KHSO3 (P-1)

This crystal was built from KHSeO3 (P-1) by replacing Se by S.

The geometry is from r2SCAN (VASP, 520 eV cutoff) under symmetry constraints. Single-point runs followed with the hybrid HSE06 (VASP). Values from PBEsol (VASP) and the machine-learned potential MACE-MPA-0 follow a separate relaxation.

Computing times, on virtual CPUs of a shared Intel Xeon server
Method | k-points | One run
r2SCAN (VASP) | 6×5×5 | not given
r2SCAN (GPAW) | 6×5×5 | 11 min on 8 CPUs
PBEsol (VASP) | 6×5×5 | not given
SCAN (VASP) | 6×5×5 | not given
TM (VASP) | 6×5×5 | not given
HSE06 (VASP) | 3×3×3 | not given
HSEsol (VASP) | 3×3×3 | not given
HSE06+BSE (VASP) | 5×5×4 | not given
MACE-MPA-0 | n/a | under 1 s on 1 CPU
One run is the wall time to compute the 12-atom cell from scratch, at fixed geometry with those k-points, plus any analysis of its bands, orbitals and charges, which differs between methods. The time of a method with +BSE in its name includes its semilocal bands and screening, but not the run whose gap it borrows.

The formation energy's elemental references include the S8 molecule.

data_KHSO3
_symmetry_space_group_name_H-M 'P-1'
_symmetry_Int_Tables_number 2
_cell_length_a 4.819
_cell_length_b 5.655
_cell_length_c 6.504
_cell_angle_alpha 107.8
_cell_angle_beta 106.01
_cell_angle_gamma 90.53
loop_
_atom_site_label
_atom_site_fract_x
_atom_site_fract_y
_atom_site_fract_z
H1 0.7512 0.0993 0.5301
O1 0.2525 0.8376 0.1925
O2 0.7265 0.0909 0.3698
O3 0.3181 0.3659 0.6959
K1 0.1425 0.3444 0.2501
S1 0.4347 0.1803 0.8097

K has 7 O at 2.75 to 2.99 Å; S has 3 O at 1.49 to 1.64 Å.

Property | r2SCAN | HSE06 | PBEsol | MACE-MPA-0
Band gap (eV) | 5.32 | 6.41 | 4.77 | n/a
Formation energy (eV/atom) | −1.544 | n/a | −1.522 | −1.568
Volume per atom (Å³) | 13.45 | n/a | 13.44 | 15.38
Bulk modulus (GPa) | n/a | n/a | n/a | 17
Harmonic-mean electron mass (m_e) | 1.516 | n/a | 1.426 | n/a

In r2SCAN the gap is indirect; the valence edge is mainly O p; the conduction edge is mainly S p and O p. Local-orbital LDA in the program SIESTA disagrees on the volume per atom, giving 11.80 Å³. Excitons were added by the Bethe-Salpeter equation (HSE06+BSE, in VASP), on PBEsol bands moved rigidly to the gap of HSE06. In tests, such excitons' binding energies lay up to 35% above those of published calculations. The ions are held still. In a polar crystal their screening weakens the real binding, at times severalfold if it is well under 1 eV. The equation's k-mesh and limited bands can put its refractive index 5% off, or 10% near the absorption edge. HSE06's gap is often 1 to 3 eV too narrow in a wide-gap crystal, and about 1 eV in a thin film, which puts the excitons too low by as much, and an index up to 15% too high. In HSE06+BSE, the lowest direct exciton's binding energy is 2.17 eV, the lowest bright exciton's energy is 4.51 eV and the mean refractive index at 589 nm is 1.72. The binding energy counts from the smallest direct gap, and that exciton is dark or weak.

At 0 K, MACE-MPA-0 finds no imaginary vibration in a supercell of 24 atoms.